Relaxed structures: YIn7

In YIn7, one In atom in 28 (next to 10 In and 2 Y) was replaced by Cd or Tl. All runs used one cell of 32 atoms, in which the atoms and the lattice relaxed.

YIn7 (Fm-3m), relaxed in r2SCAN:
{"group": "Fm-3m", "cell": {"a": 9.366}, "sites": [["In", "4b", 0, 0, 0.5], ["In", "24d", 0, 0.25, 0.25], ["Y", "4a", 0, 0, 0]]}

YIn7 (Fm-3m), relaxed in PBEsol:
{"group": "Fm-3m", "cell": {"a": 9.269}, "sites": [["In", "4b", 0, 0, 0.5], ["In", "24d", 0, 0.25, 0.25], ["Y", "4a", 0, 0, 0]]}

YIn7 (Fm-3m), relaxed in r2SCAN+SOC:
{"group": "Fm-3m", "cell": {"a": 9.362}, "sites": [["In", "4b", 0, 0, 0.5], ["In", "24d", 0, 0.25, 0.25], ["Y", "4a", 0, 0, 0]]}

YIn7 (Fm-3m), relaxed in HSE06:
{"group": "Fm-3m", "cell": {"a": 9.395}, "sites": [["In", "4b", 0, 0, 0.5], ["In", "24d", 0, 0.25, 0.25], ["Y", "4a", 0, 0, 0]]}

YIn7 (Fm-3m), relaxed in HSE12s:
{"group": "Fm-3m", "cell": {"a": 9.398}, "sites": [["In", "4b", 0, 0, 0.5], ["In", "24d", 0, 0.25, 0.25], ["Y", "4a", 0, 0, 0]]}

Cd substituting for In (next to 10 In and 2 Y) in YIn7 (Fm-3m), 1 in 28, relaxed in r2SCAN:
{"group": "Cmmm", "cell": {"a": 13.122, "b": 13.332, "c": 9.348}, "sites": [["Cd", "2b", 0, 0.5, 0], ["In", "2a", 0, 0, 0], ["In", "2c", 0, 0.5, 0.5], ["In", "2d", 0, 0, 0.5], ["In", "4e", 0.25, 0.25, 0], ["In", "4f", 0.25, 0.25, 0.5], ["In", "4g", 0.2477, 0.5, 0], ["In", "4j", 0, 0.2503, 0.5], ["In", "16r", 0.1235, 0.3756, 0.2475], ["In", "16r", 0.1258, 0.1248, 0.2505], ["Y", "4h", 0.2489, 0.5, 0.5], ["Y", "4i", 0, 0.247, 0]]}

Cd substituting for In (next to 10 In and 2 Y) in YIn7 (Fm-3m), 1 in 28, relaxed in PBEsol:
{"group": "Cmmm", "cell": {"a": 13.009, "b": 13.162, "c": 9.253}, "sites": [["Cd", "2b", 0, 0.5, 0], ["In", "2a", 0, 0, 0], ["In", "2c", 0, 0.5, 0.5], ["In", "2d", 0, 0, 0.5], ["In", "4e", 0.25, 0.25, 0], ["In", "4f", 0.25, 0.25, 0.5], ["In", "4g", 0.2479, 0.5, 0], ["In", "4j", 0, 0.2503, 0.5], ["In", "16r", 0.1236, 0.3758, 0.2474], ["In", "16r", 0.1257, 0.1248, 0.2502], ["Y", "4h", 0.249, 0.5, 0.5], ["Y", "4i", 0, 0.2475, 0]]}

Cd substituting for In (next to 10 In and 2 Y) in YIn7 (Fm-3m), 1 in 28, relaxed in r2SCAN+SOC:
{"group": "Cmmm", "cell": {"a": 13.109, "b": 13.329, "c": 9.348}, "sites": [["Cd", "2b", 0, 0.5, 0], ["In", "2a", 0, 0, 0], ["In", "2c", 0, 0.5, 0.5], ["In", "2d", 0, 0, 0.5], ["In", "4e", 0.25, 0.25, 0], ["In", "4f", 0.25, 0.25, 0.5], ["In", "4g", 0.2478, 0.5, 0], ["In", "4j", 0, 0.2503, 0.5], ["In", "16r", 0.1236, 0.3756, 0.2474], ["In", "16r", 0.1258, 0.1248, 0.2504], ["Y", "4h", 0.249, 0.5, 0.5], ["Y", "4i", 0, 0.247, 0]]}

Cd substituting for In (next to 10 In and 2 Y) in YIn7 (Fm-3m), 1 in 28, relaxed in HSE06:
{"group": "Cmmm", "cell": {"a": 13.157, "b": 13.37, "c": 9.386}, "sites": [["Cd", "2b", 0, 0.5, 0], ["In", "2a", 0, 0, 0], ["In", "2c", 0, 0.5, 0.5], ["In", "2d", 0, 0, 0.5], ["In", "4e", 0.25, 0.25, 0], ["In", "4f", 0.25, 0.25, 0.5], ["In", "4g", 0.2481, 0.5, 0], ["In", "4j", 0, 0.2503, 0.5], ["In", "16r", 0.1236, 0.3755, 0.2476], ["In", "16r", 0.1258, 0.1248, 0.2504], ["Y", "4h", 0.249, 0.5, 0.5], ["Y", "4i", 0, 0.2469, 0]]}

Cd substituting for In (next to 10 In and 2 Y) in YIn7 (Fm-3m), 1 in 28, relaxed in HSE12s:
{"group": "Cmmm", "cell": {"a": 13.167, "b": 13.376, "c": 9.387}, "sites": [["Cd", "2b", 0, 0.5, 0], ["In", "2a", 0, 0, 0], ["In", "2c", 0, 0.5, 0.5], ["In", "2d", 0, 0, 0.5], ["In", "4e", 0.25, 0.25, 0], ["In", "4f", 0.25, 0.25, 0.5], ["In", "4g", 0.2481, 0.5, 0], ["In", "4j", 0, 0.2502, 0.5], ["In", "16r", 0.1236, 0.3754, 0.2477], ["In", "16r", 0.1258, 0.1248, 0.2504], ["Y", "4h", 0.249, 0.5, 0.5], ["Y", "4i", 0, 0.2468, 0]]}

Tl substituting for In (next to 10 In and 2 Y) in YIn7 (Fm-3m), 1 in 28, relaxed in r2SCAN:
{"group": "Cmmm", "cell": {"a": 13.239, "b": 13.268, "c": 9.389}, "sites": [["In", "2a", 0, 0, 0], ["In", "2c", 0, 0.5, 0.5], ["In", "2d", 0, 0, 0.5], ["In", "4e", 0.25, 0.25, 0], ["In", "4f", 0.25, 0.25, 0.5], ["In", "4g", 0.249, 0, 0], ["In", "4j", 0, 0.2478, 0.5], ["In", "16r", 0.1249, 0.1244, 0.2499], ["In", "16r", 0.1254, 0.3734, 0.2527], ["Tl", "2b", 0, 0.5, 0], ["Y", "4h", 0.2498, 0, 0.5], ["Y", "4i", 0, 0.2496, 0]]}

Tl substituting for In (next to 10 In and 2 Y) in YIn7 (Fm-3m), 1 in 28, relaxed in PBEsol:
{"group": "Cmmm", "cell": {"a": 13.117, "b": 13.121, "c": 9.287}, "sites": [["In", "2a", 0, 0, 0], ["In", "2c", 0, 0.5, 0.5], ["In", "2d", 0, 0, 0.5], ["In", "4e", 0.25, 0.25, 0], ["In", "4f", 0.25, 0.25, 0.5], ["In", "4g", 0.2494, 0, 0], ["In", "4j", 0, 0.2487, 0.5], ["In", "16r", 0.1249, 0.1247, 0.2499], ["In", "16r", 0.1255, 0.3739, 0.2521], ["Tl", "2b", 0, 0.5, 0], ["Y", "4h", 0.2496, 0, 0.5], ["Y", "4i", 0, 0.2497, 0]]}

Tl substituting for In (next to 10 In and 2 Y) in YIn7 (Fm-3m), 1 in 28, relaxed in r2SCAN+SOC:
{"group": "Cmmm", "cell": {"a": 13.231, "b": 13.253, "c": 9.389}, "sites": [["In", "2a", 0, 0, 0], ["In", "2c", 0, 0.5, 0.5], ["In", "2d", 0, 0, 0.5], ["In", "4e", 0.25, 0.25, 0], ["In", "4f", 0.25, 0.25, 0.5], ["In", "4g", 0.2497, 0, 0], ["In", "4j", 0, 0.2477, 0.5], ["In", "16r", 0.125, 0.1246, 0.2496], ["In", "16r", 0.1252, 0.3737, 0.2528], ["Tl", "2b", 0, 0.5, 0], ["Y", "4h", 0.2495, 0, 0.5], ["Y", "4i", 0, 0.2503, 0]]}

Tl substituting for In (next to 10 In and 2 Y) in YIn7 (Fm-3m), 1 in 28, relaxed in HSE06:
{"group": "Cmmm", "cell": {"a": 13.285, "b": 13.308, "c": 9.416}, "sites": [["In", "2a", 0, 0, 0], ["In", "2c", 0, 0.5, 0.5], ["In", "2d", 0, 0, 0.5], ["In", "4e", 0.25, 0.25, 0], ["In", "4f", 0.25, 0.25, 0.5], ["In", "4g", 0.2496, 0, 0], ["In", "4j", 0, 0.2482, 0.5], ["In", "16r", 0.1249, 0.1244, 0.2498], ["In", "16r", 0.1254, 0.3737, 0.2523], ["Tl", "2b", 0, 0.5, 0], ["Y", "4h", 0.2498, 0, 0.5], ["Y", "4i", 0, 0.2497, 0]]}

Tl substituting for In (next to 10 In and 2 Y) in YIn7 (Fm-3m), 1 in 28, relaxed in HSE12s:
{"group": "Cmmm", "cell": {"a": 13.292, "b": 13.311, "c": 9.419}, "sites": [["In", "2a", 0, 0, 0], ["In", "2c", 0, 0.5, 0.5], ["In", "2d", 0, 0, 0.5], ["In", "4e", 0.25, 0.25, 0], ["In", "4f", 0.25, 0.25, 0.5], ["In", "4g", 0.2496, 0, 0], ["In", "4j", 0, 0.2481, 0.5], ["In", "16r", 0.1249, 0.1245, 0.2498], ["In", "16r", 0.1254, 0.3737, 0.2523], ["Tl", "2b", 0, 0.5, 0], ["Y", "4h", 0.2499, 0, 0.5], ["Y", "4i", 0, 0.2498, 0]]}
